Relaxed structures from a DFT study of interstitial Fe in SnO2 (P42/mnm)

They can include metastable forms, forms that only their symmetry keeps from distorting, and reference structures, such as a clean host or a free molecule. Many lattices were held, and may come from another functional.

A supercell with the defect (1 Fe, 48 O and 24 Sn atoms, charge +3, net moment 5 μB), relaxed in r2SCAN:
73
Lattice="9.5296 0 0 0 9.5296 0 0 0 9.6208" pbc="T T T"
O 6.256 1.441 0.004
O 8.038 8.088 0.004
O 3.173 3.45 0.178
O 1.593 6.078 0.178
O 3.863 0.834 1.603
O 8.643 0.967 1.603
Sn 2.311 2.053 1.603
Sn 7.155 2.361 1.604
O 0.807 3.72 1.604
O 5.683 3.818 1.604
Fe 2.382 4.765 1.604
O 8.611 5.711 1.603
O 3.958 5.809 1.603
Sn 7.139 7.168 1.604
Sn 2.453 7.476 1.603
O 5.651 8.563 1.604
O 0.901 8.695 1.604
O 3.172 3.451 3.029
O 1.592 6.079 3.029
Sn 4.833 0.001 3.24
Sn 9.461 -0.001 3.24
O 6.256 1.441 3.203
O 8.005 3.325 3.221
Sn 4.904 4.745 3.249
Sn 9.39 4.784 3.249
O 6.29 6.204 3.221
O 8.038 8.089 3.203
O 1.451 1.404 3.272
O 3.313 8.126 3.272
O 8.632 0.927 4.842
O 3.866 1.017 4.774
Sn 7.154 2.346 4.836
Sn 2.365 2.419 4.817
O 5.655 3.767 4.837
O 0.901 3.856 4.772
O 3.864 5.673 4.772
O 8.639 5.762 4.838
Sn 2.4 7.11 4.817
Sn 7.14 7.183 4.836
O 0.898 8.512 4.775
O 5.663 8.602 4.842
Sn 4.713 0.042 6.414
O 1.484 1.441 6.414
O 6.226 1.43 6.414
O 8.063 3.327 6.414
O 3.254 3.368 6.414
Sn 0.004 4.758 6.414
Sn 4.761 4.771 6.414
O 1.511 6.161 6.414
O 6.231 6.202 6.414
O 3.281 8.088 6.414
O 8.068 8.099 6.414
Sn 0.052 9.487 6.414
O 8.632 0.927 7.986
Sn 7.154 2.346 7.992
Sn 2.365 2.419 8.011
O 5.655 3.767 7.99
O 8.639 5.762 7.991
Sn 2.4 7.11 8.011
Sn 7.14 7.183 7.992
O 5.663 8.602 7.986
O 3.867 1.017 8.053
O 0.901 3.856 8.056
O 3.864 5.673 8.056
O 0.899 8.513 8.054
Sn 4.833 0.001 9.588
Sn 9.461 -0.001 9.588
O 1.452 1.403 9.556
O 8.004 3.325 9.607
Sn 4.904 4.744 9.579
Sn 9.39 4.784 9.579
O 6.29 6.204 9.607
O 3.313 8.126 9.556

A supercell with the defect (1 Fe, 128 O and 64 Sn atoms, charge +3, net moment 5 μB), relaxed in r2SCAN:
193
Lattice="-9.5296 -9.5296 0 9.5296 -9.5296 0 0 -9.5296 12.8278" pbc="T T T"
O -1.466 -10.989 0.003
O 8.053 -10.98 0.007
O -3.299 -8.072 0.003
O 6.241 -8.08 0.007
O 3.311 -6.24 0.013
Sn 0.004 -4.761 0.003
Sn 4.76 -4.77 0.003
O 1.453 -3.291 0.013
O 3.176 -15.6 0.178
O 1.588 -12.99 0.179
O -0.889 -18.102 1.604
Sn 2.312 -17.015 1.604
Sn -2.392 -16.683 1.604
O 0.814 -15.344 1.604
O -3.837 -15.224 1.604
Fe 2.382 -14.295 1.604
O -5.674 -13.356 1.604
O -0.921 -13.368 1.604
O 3.95 -13.246 1.604
Sn -7.136 -11.903 1.604
Sn -2.403 -11.906 1.604
Sn 7.156 -11.907 1.604
Sn 2.452 -11.576 1.604
O -3.838 -10.46 1.604
O 5.653 -10.489 1.604
O -8.56 -10.381 1.604
O 0.857 -10.434 1.604
O 3.795 -8.68 1.604
O -5.623 -8.626 1.604
O -0.927 -8.601 1.604
Sn -2.363 -7.155 1.604
Sn 2.371 -7.157 1.604
O -3.845 -5.693 1.604
O 0.909 -5.705 1.604
O -0.929 -3.836 1.604
O 3.176 -15.6 3.029
O 1.588 -12.99 3.029
Sn -0.035 -19.086 3.225
O -3.289 -17.61 3.201
O -1.494 -15.759 3.219
Sn -4.77 -14.3 3.205
O -3.283 -12.855 3.213
O -8.076 -12.82 3.195
O 6.258 -12.832 3.219
O -6.223 -10.963 3.209
O -1.466 -10.989 3.204
O 8.053 -10.98 3.201
Sn -4.73 -9.553 3.227
Sn -0.036 -9.508 3.227
Sn 4.799 -9.504 3.225
O -3.299 -8.072 3.204
O 1.457 -8.098 3.209
O -1.483 -6.205 3.213
O 3.311 -6.24 3.195
Sn 0.004 -4.761 3.205
O 1.447 -17.629 3.276
Sn -0.138 -14.284 3.257
Sn 4.902 -14.307 3.257
O 3.317 -10.961 3.276
O 0.905 -19.995 4.814
O -0.932 -18.131 4.814
O 3.859 -18.058 4.774
Sn -2.404 -16.693 4.834
Sn 2.372 -16.637 4.832
O 5.665 -15.275 4.841
O -3.847 -15.232 4.805
O 0.917 -15.186 4.783
O -5.686 -13.364 4.8
O 3.847 -13.404 4.783
O 8.611 -13.358 4.805
O -0.901 -13.316 4.84
Sn 2.391 -11.953 4.832
Sn -7.15 -11.912 4.806
Sn -2.4 -11.894 4.823
Sn 7.168 -11.897 4.834
O 0.905 -10.532 4.774
O 5.696 -10.459 4.814
O -3.847 -10.443 4.831
O -0.918 -8.617 4.83
O 3.859 -8.596 4.814
Sn -2.366 -7.166 4.823
Sn 2.385 -7.149 4.806
O 0.921 -5.696 4.8
O -1.461 -20.506 6.43
O 3.297 -20.49 6.396
Sn 0.002 -19.053 6.421
Sn 4.747 -19.033 6.419
O -3.305 -17.614 6.43
O 1.456 -17.587 6.409
O -6.234 -15.748 6.41
O -1.456 -15.747 6.408
O 3.287 -15.723 6.416
O 8.068 -15.743 6.409
Sn -4.768 -14.3 6.402
Sn -0.003 -14.298 6.445
Sn 4.766 -14.291 6.445
O 1.476 -12.867 6.416
O -8.061 -12.842 6.41
O -3.304 -12.847 6.409
O 6.22 -12.843 6.408
O -1.461 -10.984 6.416
O 3.308 -11.003 6.409
Sn 0.017 -9.557 6.418
Sn 4.762 -9.537 6.421
O -3.304 -8.077 6.416
O 1.467 -8.1 6.396
Sn 0.003 -4.761 6.403
O -0.923 -22.892 8.008
Sn -2.393 -21.441 8.022
Sn 2.393 -21.438 8.002
O -3.859 -19.992 8.026
O 0.935 -19.993 8.015
O -5.701 -18.127 8.015
O -0.906 -18.128 8.026
O 3.829 -18.127 8.02
Sn -7.159 -16.681 8.002
Sn -2.372 -16.678 8.022
Sn 2.371 -16.681 8.034
Sn 7.157 -16.678 8.013
O -8.612 -15.23 8.005
O -3.842 -15.228 8.008
O 0.917 -15.23 8.031
O 5.687 -15.228 8.028
O -5.683 -13.36 8.005
O -0.923 -13.362 8.028
O 3.847 -13.36 8.031
Sn -2.393 -11.912 8.013
Sn 2.393 -11.909 8.033
O -3.859 -10.462 8.009
O 0.935 -10.463 8.02
O -0.906 -8.599 8.009
Sn -0.002 -23.828 9.591
O -3.304 -22.377 9.626
O 1.477 -22.396 9.619
O -1.461 -20.513 9.619
O 3.308 -20.533 9.627
Sn 0.017 -19.087 9.617
Sn 4.762 -19.066 9.614
Sn -4.782 -19.033 9.617
O -8.074 -17.587 9.627
O -3.304 -17.606 9.619
O 1.467 -17.63 9.639
O 6.225 -17.614 9.605
O -6.242 -15.723 9.619
O -1.462 -15.743 9.627
O 3.296 -15.748 9.625
O 8.074 -15.747 9.628
Sn -4.763 -14.292 9.591
Sn 0.003 -14.29 9.633
Sn 4.761 -14.3 9.633
O -3.309 -12.843 9.628
O 1.468 -12.842 9.625
O -1.46 -10.976 9.605
O 3.297 -10.96 9.639
Sn 0.002 -9.524 9.614
O -0.901 -22.845 11.195
Sn 2.392 -21.482 11.203
Sn -2.4 -21.424 11.213
O -3.847 -19.973 11.205
O 5.696 -19.989 11.222
O -0.918 -18.147 11.205
O 3.859 -18.125 11.221
O 8.597 -18.131 11.222
Sn -2.365 -16.696 11.213
Sn 2.385 -16.679 11.23
Sn 7.125 -16.693 11.202
Sn -7.157 -16.637 11.203
O -3.864 -15.275 11.195
O 0.921 -15.226 11.235
O 5.682 -15.232 11.23
O -0.918 -13.358 11.23
O 3.843 -13.364 11.235
Sn -2.361 -11.897 11.202
Sn 2.379 -11.912 11.23
O 0.906 -10.465 11.221
O 0.917 -24.715 11.253
O 3.848 -22.934 11.252
O 0.905 -20.062 11.261
O -5.671 -18.058 11.261
O -1.494 -25.288 12.817
Sn -0.138 -23.813 12.779
O -3.283 -22.385 12.822
O -6.223 -20.492 12.826
O 3.317 -20.49 12.759
Sn -4.73 -19.083 12.808
Sn -0.036 -19.037 12.808
Sn 4.799 -19.034 12.81
O -8.083 -17.629 12.759
O 1.458 -17.627 12.826
O -1.483 -15.735 12.822
Sn -4.628 -14.307 12.779
O -3.271 -12.832 12.817
Sn -0.035 -9.557 12.81

A supercell with the defect (1 Fe, 48 O and 24 Sn atoms, charge +3, net moment 5 μB), relaxed in HSE06:
73
Lattice="9.5124 0 0 0 9.5124 0 0 0 9.5805" pbc="T T T"
O 6.24 1.44 0.004
O 8.027 8.068 0.004
O 3.165 3.44 0.183
O 1.59 6.067 0.182
O 3.854 0.826 1.597
O 8.621 0.956 1.597
Sn 2.311 2.043 1.597
Sn 7.14 2.353 1.597
O 0.803 3.715 1.598
O 5.674 3.814 1.598
Fe 2.377 4.754 1.598
O 8.593 5.694 1.597
O 3.951 5.793 1.597
Sn 7.127 7.155 1.598
Sn 2.443 7.465 1.598
O 5.646 8.552 1.597
O 0.901 8.683 1.598
O 3.165 3.441 3.013
O 1.589 6.068 3.012
O 6.24 1.44 3.191
O 7.991 3.312 3.208
Sn 4.897 4.738 3.235
Sn 9.369 4.771 3.235
O 6.276 6.196 3.208
O 8.027 8.068 3.191
Sn 4.824 9.511 3.227
Sn 9.442 9.51 3.227
O 1.447 1.403 3.256
O 3.307 8.106 3.256
O 8.613 0.92 4.822
O 3.854 1.01 4.755
Sn 7.14 2.34 4.817
Sn 2.357 2.413 4.798
O 5.647 3.765 4.816
O 0.9 3.85 4.753
O 3.855 5.658 4.753
O 8.62 5.743 4.816
Sn 2.397 7.096 4.798
Sn 7.127 7.168 4.817
O 0.9 8.498 4.756
O 5.654 8.589 4.822
Sn 4.703 0.041 6.388
O 1.476 1.44 6.388
O 6.211 1.431 6.388
O 8.05 3.315 6.388
O 3.249 3.355 6.388
Sn 0.003 4.748 6.388
Sn 4.751 4.761 6.388
O 1.506 6.154 6.388
O 6.217 6.193 6.388
O 3.278 8.069 6.388
O 8.056 8.078 6.388
Sn 0.051 9.468 6.388
O 8.613 0.92 7.953
O 3.854 1.01 8.02
Sn 7.14 2.34 7.959
Sn 2.357 2.412 7.978
O 5.647 3.765 7.959
O 0.899 3.85 8.023
O 3.855 5.658 8.023
O 8.62 5.743 7.959
Sn 2.397 7.096 7.978
Sn 7.127 7.168 7.959
O 0.9 8.499 8.02
O 5.654 8.589 7.953
O 1.448 1.403 9.52
Sn 4.897 4.738 9.54
Sn 9.369 4.77 9.54
O 3.307 8.105 9.52
Sn 4.824 9.511 9.548
Sn 9.442 9.51 9.548
O 7.99 3.312 9.567
O 6.276 6.196 9.567

A supercell with the defect (1 Fe, 48 O and 24 Sn atoms, charge +3, net moment 5 μB), relaxed in PBEsol:
73
Lattice="9.5435 0 0 0 9.5435 0 0 0 9.6478" pbc="T T T"
O 6.273 1.439 0.005
O 8.04 8.1 0.005
O 3.172 3.454 0.173
O 1.6 6.084 0.173
O 3.875 0.836 1.609
O 8.664 0.97 1.609
Sn 2.317 2.056 1.609
Sn 7.168 2.364 1.609
O 0.806 3.727 1.609
O 5.682 3.815 1.609
Fe 2.385 4.77 1.608
O 8.632 5.724 1.608
O 3.963 5.812 1.608
Sn 7.145 7.175 1.609
Sn 2.453 7.484 1.609
O 5.649 8.569 1.609
O 0.894 8.703 1.609
O 3.17 3.456 3.045
O 1.598 6.086 3.044
O 6.273 1.439 3.213
O 8.011 3.333 3.23
O 6.303 6.206 3.23
O 8.04 8.101 3.213
Sn 4.841 9.542 3.25
Sn 9.472 9.541 3.25
O 1.456 1.404 3.281
Sn 4.908 4.745 3.26
Sn 9.405 4.795 3.26
O 3.313 8.136 3.281
O 3.876 1.017 4.788
Sn 2.368 2.423 4.831
O 0.897 3.861 4.786
O 3.873 5.679 4.786
Sn 2.401 7.117 4.831
O 0.893 8.522 4.789
O 8.651 0.93 4.858
Sn 7.165 2.348 4.85
O 5.656 3.765 4.853
O 8.657 5.774 4.854
Sn 7.148 7.192 4.851
O 5.662 8.61 4.857
Sn 4.715 0.041 6.432
O 1.492 1.442 6.432
O 6.241 1.427 6.432
O 8.069 3.332 6.433
O 3.252 3.375 6.433
Sn 0.003 4.762 6.433
Sn 4.767 4.777 6.433
O 1.518 6.165 6.433
O 6.245 6.207 6.433
O 3.278 8.098 6.433
O 8.073 8.113 6.433
Sn 0.055 9.498 6.433
O 8.651 0.93 8.008
Sn 7.165 2.347 8.015
Sn 2.369 2.423 8.035
O 5.657 3.765 8.011
O 8.657 5.774 8.012
Sn 2.402 7.117 8.035
Sn 7.148 7.191 8.015
O 5.662 8.61 8.008
O 3.877 1.018 8.077
O 0.897 3.86 8.079
O 3.873 5.678 8.079
O 0.894 8.522 8.077
O 1.457 1.404 9.585
O 8.01 3.333 9.635
Sn 4.909 4.744 9.606
Sn 9.404 4.794 9.605
O 6.303 6.206 9.635
O 3.313 8.136 9.585
Sn 4.841 9.542 9.615
Sn 9.473 9.541 9.616
